Relaxed structures: ZnSnSb2

A uniaxial stress strained ZnSnSb2 along [110]. Positive strain is tensile. The atoms and the rest of the lattice relaxed, so that the only stress is the imposed one.

ZnSnSb2 (I-42d), relaxed in SOGGA (VASP):
{"group": "I-42d", "cell": {"a": 6.25, "c": 12.57}, "sites": [["Sb", "8d", 0.2215, 0.75, 0.125], ["Sn", "4b", 0, 0, 0.5], ["Zn", "4a", 0, 0, 0]]}

ZnSnSb2 (I-42d), -1% uniaxial strain along [110], relaxed in r2SCAN (our DFT code):
{"group": "Fdd2", "cell": {"a": 8.835, "b": 8.929, "c": 12.729}, "sites": [["Sb", "16b", 0.0133, 0.2369, 0.1246], ["Sn", "8a", 0, 0, 0.5004], ["Zn", "8a", 0, 0, 0.0003]]}

ZnSnSb2 (I-42d), -1% uniaxial strain along [110], relaxed in PBEsol (our DFT code):
{"group": "Fdd2", "cell": {"a": 8.782, "b": 8.879, "c": 12.676}, "sites": [["Sb", "16b", 0.0143, 0.2359, 0.1245], ["Sn", "8a", 0, 0, 0.5005], ["Zn", "8a", 0, 0, 0.0005]]}

ZnSnSb2 (I-42d), -1% uniaxial strain along [110], relaxed in SOGGA (VASP):
{"group": "Fdd2", "cell": {"a": 8.75, "b": 8.847, "c": 12.628}, "sites": [["Sb", "16b", 0.0145, 0.2357, 0.1245], ["Sn", "8a", 0, 0, 0.5005], ["Zn", "8a", 0, 0, 0.0005]]}

ZnSnSb2 (I-42d), -1% uniaxial strain along [110], relaxed in HSE06 (our DFT code):
{"group": "Fdd2", "cell": {"a": 8.854, "b": 8.946, "c": 12.744}, "sites": [["Sb", "16b", 0.0115, 0.2387, 0.1246], ["Sn", "8a", 0, 0, 0.5004], ["Zn", "8a", 0, 0, 0.0004]]}

ZnSnSb2 (I-42d), -1% uniaxial strain along [110], relaxed in HISS (our DFT code):
{"group": "Fdd2", "cell": {"a": 8.798, "b": 8.89, "c": 12.659}, "sites": [["Sb", "16b", 0.0111, 0.239, 0.1246], ["Sn", "8a", 0, 0, 0.5004], ["Zn", "8a", 0, 0, 0.0003]]}

ZnSnSb2 (I-42d), -2% uniaxial strain along [110], relaxed in r2SCAN (our DFT code):
{"group": "Fdd2", "cell": {"a": 8.746, "b": 8.931, "c": 12.787}, "sites": [["Sb", "16b", 0.0136, 0.2368, 0.1242], ["Sn", "8a", 0, 0, 0.5009], ["Zn", "8a", 0, 0, 0.0007]]}

ZnSnSb2 (I-42d), -2% uniaxial strain along [110], relaxed in PBEsol (our DFT code):
{"group": "Fdd2", "cell": {"a": 8.694, "b": 8.882, "c": 12.737}, "sites": [["Sb", "16b", 0.0147, 0.2359, 0.1241], ["Sn", "8a", 0, 0, 0.5009], ["Zn", "8a", 0, 0, 0.001]]}

ZnSnSb2 (I-42d), -2% uniaxial strain along [110], relaxed in SOGGA (VASP):
{"group": "Fdd2", "cell": {"a": 8.662, "b": 8.851, "c": 12.69}, "sites": [["Sb", "16b", 0.0149, 0.2357, 0.1241], ["Sn", "8a", 0, 0, 0.5009], ["Zn", "8a", 0, 0, 0.001]]}

ZnSnSb2 (I-42d), -2% uniaxial strain along [110], relaxed in HSE06 (our DFT code):
{"group": "Fdd2", "cell": {"a": 8.764, "b": 8.948, "c": 12.801}, "sites": [["Sb", "16b", 0.0118, 0.2386, 0.1242], ["Sn", "8a", 0, 0, 0.5008], ["Zn", "8a", 0, 0, 0.0008]]}

ZnSnSb2 (I-42d), -2% uniaxial strain along [110], relaxed in HISS (our DFT code):
{"group": "Fdd2", "cell": {"a": 8.709, "b": 8.892, "c": 12.715}, "sites": [["Sb", "16b", 0.0114, 0.2389, 0.1242], ["Sn", "8a", 0, 0, 0.5009], ["Zn", "8a", 0, 0, 0.0007]]}

ZnSnSb2 (I-42d), -3% uniaxial strain along [110], relaxed in r2SCAN (our DFT code):
{"group": "Fdd2", "cell": {"a": 8.656, "b": 8.935, "c": 12.846}, "sites": [["Sb", "16b", 0.0138, 0.2367, 0.1238], ["Sn", "8a", 0, 0, 0.5013], ["Zn", "8a", 0, 0, 0.0011]]}

ZnSnSb2 (I-42d), -3% uniaxial strain along [110], relaxed in PBEsol (our DFT code):
{"group": "Fdd2", "cell": {"a": 8.605, "b": 8.886, "c": 12.797}, "sites": [["Sb", "16b", 0.015, 0.2358, 0.1237], ["Sn", "8a", 0, 0, 0.5012], ["Zn", "8a", 0, 0, 0.0015]]}

ZnSnSb2 (I-42d), -3% uniaxial strain along [110], relaxed in SOGGA (VASP):
{"group": "Fdd2", "cell": {"a": 8.573, "b": 8.855, "c": 12.751}, "sites": [["Sb", "16b", 0.0153, 0.2356, 0.1236], ["Sn", "8a", 0, 0, 0.5012], ["Zn", "8a", 0, 0, 0.0016]]}

ZnSnSb2 (I-42d), -3% uniaxial strain along [110], relaxed in HSE06 (our DFT code):
{"group": "Fdd2", "cell": {"a": 8.675, "b": 8.952, "c": 12.855}, "sites": [["Sb", "16b", 0.0121, 0.2386, 0.1238], ["Sn", "8a", 0, 0, 0.5012], ["Zn", "8a", 0, 0, 0.0012]]}

ZnSnSb2 (I-42d), -3% uniaxial strain along [110], relaxed in HISS (our DFT code):
{"group": "Fdd2", "cell": {"a": 8.62, "b": 8.896, "c": 12.77}, "sites": [["Sb", "16b", 0.0117, 0.2388, 0.1238], ["Sn", "8a", 0, 0, 0.5013], ["Zn", "8a", 0, 0, 0.0011]]}

ZnSnSb2 (I-42d), -3% uniaxial strain along [110], relaxed in vdW-DF-C09 (SIESTA):
{"group": "Fdd2", "cell": {"a": 8.675, "b": 8.962, "c": 12.976}, "sites": [["Sb", "16b", 0.0145, 0.2361, 0.1236], ["Sn", "8a", 0, 0, 0.5014], ["Zn", "8a", 0, 0, 0.0014]]}

ZnSnSb2 (I-42d), -3% uniaxial strain along [110], other dimensions held, relaxed in r2SCAN (our DFT code):
{"group": "Fdd2", "cell": {"a": 8.656, "b": 8.924, "c": 12.675}, "sites": [["Sb", "16b", 0.0139, 0.2366, 0.1238], ["Sn", "8a", 0, 0, 0.5013], ["Zn", "8a", 0, 0, 0.0011]]}

ZnSnSb2 (I-42d), -3% uniaxial strain along [110], other dimensions held, relaxed in PBEsol (our DFT code):
{"group": "Fdd2", "cell": {"a": 8.605, "b": 8.871, "c": 12.617}, "sites": [["Sb", "16b", 0.015, 0.2357, 0.1237], ["Sn", "8a", 0, 0, 0.5012], ["Zn", "8a", 0, 0, 0.0014]]}

ZnSnSb2 (I-42d), -3% uniaxial strain along [110], other dimensions held, relaxed in SOGGA (VASP):
{"group": "Fdd2", "cell": {"a": 8.573, "b": 8.839, "c": 12.568}, "sites": [["Sb", "16b", 0.0153, 0.2355, 0.1236], ["Sn", "8a", 0, 0, 0.5013], ["Zn", "8a", 0, 0, 0.0015]]}

ZnSnSb2 (I-42d), -3% uniaxial strain along [110], other dimensions held, relaxed in HSE06 (our DFT code):
{"group": "Fdd2", "cell": {"a": 8.675, "b": 8.943, "c": 12.688}, "sites": [["Sb", "16b", 0.0122, 0.2384, 0.1238], ["Sn", "8a", 0, 0, 0.5012], ["Zn", "8a", 0, 0, 0.0012]]}

ZnSnSb2 (I-42d), -3% uniaxial strain along [110], other dimensions held, relaxed in HISS (our DFT code):
{"group": "Fdd2", "cell": {"a": 8.62, "b": 8.887, "c": 12.606}, "sites": [["Sb", "16b", 0.0118, 0.2387, 0.1238], ["Sn", "8a", 0, 0, 0.5013], ["Zn", "8a", 0, 0, 0.0011]]}
